Relaxed structures: Ni2InSn3

The In and Sn atoms of Ni2InSn3 were arranged in different patterns on the sites that they share. All patterns used one cell of 12 atoms with 8 of these sites, and the atoms and the lattice relaxed.

Ni2InSn3 (Pn-3m), relaxed in r2SCAN+rVV10:
{"group": "Pn-3m", "origin": 2, "cell": {"a": 6.167}, "sites": [["In", "2a", 0.25, 0.25, 0.25], ["Ni", "4b", 0, 0, 0], ["Sn", "6d", 0.25, 0.25, 0.75]]}

Ni2InSn3 (P-4m2), relaxed in r2SCAN:
{"group": "P-4m2", "cell": {"a": 4.371, "c": 6.211}, "sites": [["In", "1c", 0.5, 0.5, 0.5], ["Ni", "2g", 0, 0.5, 0.2458], ["Sn", "1a", 0, 0, 0], ["Sn", "1b", 0.5, 0.5, 0], ["Sn", "1d", 0, 0, 0.5]]}

Ni2InSn3 (P-4m2), relaxed in PBEsol:
{"group": "P-4m2", "cell": {"a": 4.353, "c": 6.182}, "sites": [["In", "1c", 0.5, 0.5, 0.5], ["Ni", "2g", 0, 0.5, 0.2458], ["Sn", "1a", 0, 0, 0], ["Sn", "1b", 0.5, 0.5, 0], ["Sn", "1d", 0, 0, 0.5]]}

Ni2InSn3 (P-4m2), relaxed in r2SCAN+rVV10:
{"group": "P-4m2", "cell": {"a": 4.351, "c": 6.181}, "sites": [["In", "1c", 0.5, 0.5, 0.5], ["Ni", "2g", 0, 0.5, 0.246], ["Sn", "1a", 0, 0, 0], ["Sn", "1b", 0.5, 0.5, 0], ["Sn", "1d", 0, 0, 0.5]]}

Ni2InSn3 (P42/mcm), relaxed in PBEsol:
{"group": "P4_2/mcm", "cell": {"a": 6.159, "c": 6.182}, "sites": [["In", "2b", 0, 0, 0.25], ["Ni", "4i", 0.254, 0.254, 0], ["Sn", "2d", 0.5, 0.5, 0.25], ["Sn", "4e", 0, 0.5, 0.25]]}

Ni2InSn3 (P42/mcm), relaxed in r2SCAN+rVV10:
{"group": "P4_2/mcm", "cell": {"a": 6.159, "c": 6.179}, "sites": [["In", "2b", 0, 0, 0.25], ["Ni", "4i", 0.2542, 0.2542, 0], ["Sn", "2d", 0.5, 0.5, 0.25], ["Sn", "4e", 0, 0.5, 0.25]]}
